Computed properties of ScAlO3 (Imma)

This crystal was modelled from LaAlO3 (I4/mcm) by replacing La by Y, then replacing Y by Sc, then relaxing it anew from a structure of space group Imma.

How was it computed?
Structure relaxed by PBEsol in the program Quantum ESPRESSO. Relaxed separately: the machine-learned potential MACE-MPA-0.

Computing times, on virtual CPUs of a shared server
Method | k-points | One run
PBEsol (Quantum ESPRESSO) | 6×6×6 | 2.6 min on 1 CPU
MACE-MPA-0 | n/a | under 1 s on 1 CPU
One run is the wall time to compute the 10-atom cell from scratch, at fixed geometry with those k-points, plus any analysis of its bands, orbitals and charges, which differs between methods.

A machine-learned potential finds that this structure, once disturbed, distorts and gains at least 11 meV per atom.

Where are the atoms?
The crystal is orthorhombic (Imma). Its primitive cell in extended XYZ format, in Å:
10
Lattice="-2.5608 3.7036 2.501 2.5608 -3.7036 2.501 2.5608 3.7036 -2.501" pbc="T T T"
O 1.28 4.224 1.25
O -1.28 4.224 1.25
O 1.28 -0.52 1.25
O 1.28 3.183 -1.25
O 2.561 1.852 0.647
O 0 1.852 1.853
Al 0 0 2.501
Al 2.561 0 0
Sc 0 5.555 0.169
Sc 2.561 -1.852 2.332

Sc has 5 O at 2.02 to 2.14 Å; Al has 6 O at 1.86 to 1.96 Å.

What does the calculation predict?
Property | PBEsol | MACE-MPA-0
Band gap (eV) | 3.52 | n/a
Formation energy (eV/atom) | −3.298 | −3.343
Volume per atom (Å³) | 9.49 | 9.74
Bulk modulus (GPa) | n/a | 183
Harmonic-mean electron mass (m_e) | 1.624 | n/a
Harmonic-mean hole mass (m_e) | 1.27 | n/a

In PBEsol the gap is direct; the valence edge is mainly O p; the conduction edge is mainly Sc d.

What is known of its stability?
At 0 K, MACE-MPA-0 finds it unstable, with imaginary vibration at the zone centre (down to 67i cm⁻¹).